Relaxed structures: Cr2B3

In Cr2B3, every Cr atom was replaced by Fe or W. Each began in the structure of Cr2B3, and the atoms and the lattice relaxed within its symmetry.

Cr2B3 (Cmcm), relaxed in optB86b-vdW (VASP):
{"group": "Cmcm", "cell": {"a": 2.926, "b": 18.132, "c": 2.944}, "sites": [["B", "4c", 0, 0.3273, 0.75], ["B", "4c", 0, 0.381, 0.25], ["B", "4c", 0, 0.4763, 0.25], ["Cr", "4c", 0, 0.0719, 0.25], ["Cr", "4c", 0, 0.2033, 0.75]]}

Cr2B3 (Cmcm), relaxed in r2SCAN+rVV10 (our DFT code):
{"group": "Cmcm", "cell": {"a": 2.903, "b": 18.073, "c": 2.929}, "sites": [["B", "4c", 0, 0.3269, 0.75], ["B", "4c", 0, 0.381, 0.25], ["B", "4c", 0, 0.4763, 0.25], ["Cr", "4c", 0, 0.0717, 0.25], ["Cr", "4c", 0, 0.2026, 0.75]]}

Cr2B3 (Cmcm), relaxed in HSE06 (our DFT code):
{"group": "Cmcm", "cell": {"a": 2.878, "b": 18.091, "c": 2.913}, "sites": [["B", "4c", 0, 0.3256, 0.25], ["B", "4c", 0, 0.3808, 0.75], ["B", "4c", 0, 0.4761, 0.75], ["Cr", "4c", 0, 0.0708, 0.75], ["Cr", "4c", 0, 0.201, 0.25]]}

Fe2B3 (Cmcm), spin-polarized, relaxed in PBEsol (our DFT code):
{"group": "Cmcm", "cell": {"a": 2.808, "b": 17.651, "c": 2.984}, "sites": [["B", "4c", 0, 0.3226, 0.25], ["B", "4c", 0, 0.379, 0.75], ["B", "4c", 0, 0.4759, 0.75], ["Fe", "4c", 0, 0.0723, 0.75], ["Fe", "4c", 0, 0.2035, 0.25]]}

Fe2B3 (Cmcm), spin-polarized, relaxed in r2SCAN+rVV10 (our DFT code):
{"group": "Cmcm", "cell": {"a": 2.945, "b": 17.804, "c": 2.95}, "sites": [["B", "4c", 0, 0.3241, 0.25], ["B", "4c", 0, 0.3798, 0.75], ["B", "4c", 0, 0.4755, 0.75], ["Fe", "4c", 0, 0.0735, 0.75], ["Fe", "4c", 0, 0.2039, 0.25]]}

Fe2B3 (Cmcm), spin-polarized, relaxed in HSE06 (our DFT code) (doubtful):
{"group": "Cmcm", "cell": {"a": 3.149, "b": 18.058, "c": 2.965}, "sites": [["B", "4c", 0, 0.3321, 0.75], ["B", "4c", 0, 0.3801, 0.25], ["B", "4c", 0, 0.4761, 0.25], ["Fe", "4c", 0, 0.0712, 0.25], ["Fe", "4c", 0, 0.2077, 0.75]]}

W2B3 (Cmcm), relaxed in PBEsol (our DFT code):
{"group": "Cmcm", "cell": {"a": 3.21, "b": 18.969, "c": 3.058}, "sites": [["B", "4c", 0, 0.3297, 0.25], ["B", "4c", 0, 0.3836, 0.75], ["B", "4c", 0, 0.477, 0.75], ["W", "4c", 0, 0.071, 0.75], ["W", "4c", 0, 0.2006, 0.25]]}

W2B3 (Cmcm), relaxed in optB86b-vdW (VASP):
{"group": "Cmcm", "cell": {"a": 3.272, "b": 18.951, "c": 3.055}, "sites": [["B", "4c", 0, 0.3296, 0.25], ["B", "4c", 0, 0.3835, 0.75], ["B", "4c", 0, 0.477, 0.75], ["W", "4c", 0, 0.0713, 0.75], ["W", "4c", 0, 0.2007, 0.25]]}

W2B3 (Cmcm), relaxed in r2SCAN+rVV10 (our DFT code):
{"group": "Cmcm", "cell": {"a": 3.21, "b": 18.991, "c": 3.063}, "sites": [["B", "4c", 0, 0.3295, 0.25], ["B", "4c", 0, 0.3837, 0.75], ["B", "4c", 0, 0.477, 0.75], ["W", "4c", 0, 0.0711, 0.75], ["W", "4c", 0, 0.2005, 0.25]]}

W2B3 (Cmcm), relaxed in HSE06 (our DFT code):
{"group": "Cmcm", "cell": {"a": 3.193, "b": 19.012, "c": 3.069}, "sites": [["B", "4c", 0, 0.3289, 0.25], ["B", "4c", 0, 0.3837, 0.75], ["B", "4c", 0, 0.477, 0.75], ["W", "4c", 0, 0.0709, 0.75], ["W", "4c", 0, 0.2002, 0.25]]}

W2B3 (Cmcm), held on the lattice of Cr2B3, relaxed in r2SCAN (our DFT code):
{"group": "Cmcm", "cell": {"a": 2.909, "b": 18.096, "c": 2.932}, "sites": [["B", "4c", 0, 0.3321, 0.75], ["B", "4c", 0, 0.3841, 0.25], ["B", "4c", 0, 0.4771, 0.25], ["W", "4c", 0, 0.0702, 0.25], ["W", "4c", 0, 0.2026, 0.75]]}

W2B3 (Cmcm), held on the lattice of Cr2B3, relaxed in PBEsol (our DFT code):
{"group": "Cmcm", "cell": {"a": 2.892, "b": 18.049, "c": 2.93}, "sites": [["B", "4c", 0, 0.3322, 0.25], ["B", "4c", 0, 0.3841, 0.75], ["B", "4c", 0, 0.4771, 0.75], ["W", "4c", 0, 0.0702, 0.75], ["W", "4c", 0, 0.2028, 0.25]]}

W2B3 (Cmcm), held on the lattice of Cr2B3, relaxed in r2SCAN+rVV10 (our DFT code):
{"group": "Cmcm", "cell": {"a": 2.903, "b": 18.073, "c": 2.929}, "sites": [["B", "4c", 0, 0.3321, 0.25], ["B", "4c", 0, 0.3841, 0.75], ["B", "4c", 0, 0.4771, 0.75], ["W", "4c", 0, 0.0702, 0.75], ["W", "4c", 0, 0.2027, 0.25]]}

W2B3 (Cmcm), held on the lattice of Cr2B3, relaxed in HSE06 (our DFT code):
{"group": "Cmcm", "cell": {"a": 2.876, "b": 18.092, "c": 2.914}, "sites": [["B", "4c", 0, 0.3322, 0.75], ["B", "4c", 0, 0.3841, 0.25], ["B", "4c", 0, 0.4772, 0.25], ["W", "4c", 0, 0.0702, 0.25], ["W", "4c", 0, 0.2026, 0.75]]}
